Tetragonal HfInSe from first principles

HfInSe was built from HfGaSe (P4/nmm) by replacing Ga by In.

How was it computed?
Our DFT code relaxed the cell in r2SCAN, with our DFT code's soft PAW datasets, plane waves to 500 eV, Gaussian smearing of 0.1 eV. A copy was also relaxed with the hybrid HSE06 (our DFT code).

Computing times, on virtual CPUs of a shared AMD EPYC server
Method | k-points | One run
r2SCAN (our DFT code) | 10×10×4 | 44 s on 1 CPU
SCAN (VASP) | 10×10×4 | not given
HSE06 (our DFT code) | 8×8×3 | 42 s on 4 CPUs
HSEsol+SOC (our DFT code) | 8×8×3 | 1.9 min on 12 CPUs
One run is the wall time to compute the 6-atom cell from scratch, at fixed geometry with those k-points, plus any analysis of its bands, orbitals and charges, which differs between methods.

The plasma energy is the unscreened one, from the bands' slopes on the Fermi surface, which was sampled on a fine grid of its own, and not on the k-mesh. It is not the plasmon's energy, which is shifted by transitions between bands. Among metals that have been measured, Drude fits to optical data mostly come within 10% of such values for simple and noble metals. They are up to about 40% lower for transition metals and their compounds, and lower still for strongly correlated ones. The mean over directions is a root mean square, and can be far from the value in any one direction: here the values in the basal plane and along c differ by a factor of up to 3.5. Spin-orbit coupling can matter with Hf: in tests on metals with 5d elements, it lowered the plasma energy by 5% typically and 17% at most. The resistivity is only the part that phonons cause in a perfect, ordered crystal, by the Boltzmann equation with harmonic phonons and no thermal expansion. In tests, half of 74 compounds measured 1.1 to 2 times r2SCAN's value, or 1.2 to 2.1 times PBEsol's, in part from their defects. A quarter measured more, carbides often several times as much, and a few about a third less than was computed. Spin-orbit coupling is left out, and can matter with Hf: in tests with Ta, W, Re, Ir and Pt, leaving it out put the resistivity 4 to 36% low. The mean over directions is the inverse of the mean conductivity, and is near a polycrystal's value. HSE06 tends to make a metal's bands too wide and its moments too large, so a GGA is often nearer to measurement.

What does the calculation predict?
Property | Method and value
Formation energy (eV/atom) | r2SCAN gives −0.741, HSE06 gives −0.723
Volume per atom (Å³) | r2SCAN gives 21.36, HSE06 gives 21.29
Resistivity from phonons at 300 K (mean over directions), in μΩ cm | r2SCAN gives 21.9
Drude plasma energy (mean over directions), in eV | r2SCAN gives 4.59

It has no band gap in r2SCAN, and the states at the Fermi level are mainly Hf d and In p. It has none in HSE06 or HSEsol+SOC either.

What is known of its stability?
At 0 K, r2SCAN finds no imaginary vibration in a supercell of 192 atoms.

Where are the atoms?
The crystal is tetragonal (P4/nmm). Its primitive cell in fractional coordinates:
a, b, c = 3.86, 3.86, 8.601 Å; α, β, γ = 90°, 90°, 90°
In 0 0 0
In 0.5 0.5 0
Se 0.5 0 0.6149
Se 0 0.5 0.3851
Hf 0.5 0 0.2864
Hf 0 0.5 0.7136